Orthorhombic PdAg2S from first principles

The starting structure is a calculated one from the Open Quantum Materials Database.

r2SCAN: meta-GGA DFT (VASP), gave the structure
PBEsol: plane-wave DFT (VASP), relaxed for itself
MACE-MPA-0: machine-learned potential, relaxed for itself

Computing times, on virtual CPUs of a shared Intel Xeon server
Method | k-points | One run
r2SCAN (VASP) | 9×9×7 | not given
r2SCAN (GPAW) | 9×9×7 | 7.1 min on 8 CPUs
PBEsol (VASP) | 9×9×7 | not given
HSE06 (VASP) | 8×8×6 | not given
MACE-MPA-0 | n/a | under 1 s on 1 CPU
One run is the wall time to compute the 8-atom cell from scratch, at fixed geometry with those k-points, plus any analysis of its bands, orbitals and charges, which differs between methods. HSE06 (VASP) takes its exact exchange from every second k-point along each axis.

The formation energy's elemental references include the S8 molecule. The density of states is a broadened average over interpolated bands, and can be 20% or more from the value at the Fermi level itself.

The crystal is orthorhombic (Cmcm). Its primitive cell in POSCAR format:
PdAg2S
1.0
4.0217 -2.9056 0
4.0217 2.9056 0
0 0 5.9513
S Pd Ag
2 2 4
Direct
0.3045 0.6955 0.25
0.6955 0.3045 0.75
0 0 0
0 0 0.5
0.8633 0.5204 0.25
0.1367 0.4796 0.75
0.5204 0.8633 0.75
0.4796 0.1367 0.25

Formation energy (eV/atom): r2SCAN gives −0.200, PBEsol gives −0.154, MACE-MPA-0 gives −0.125
Volume per atom (Å³): r2SCAN gives 17.39, PBEsol gives 16.50, MACE-MPA-0 gives 17.84
Bulk modulus (GPa): MACE-MPA-0 gives 71
Density of states at E_F (states/eV per atom): r2SCAN gives 0.11, PBEsol gives 0.15
Highest phonon at Γ (cm⁻¹): PBEsol gives 352, MACE-MPA-0 gives 309

It has no band gap in r2SCAN. It has none in HSE06 either.

At 0 K, PBEsol finds no imaginary vibration at the zone centre.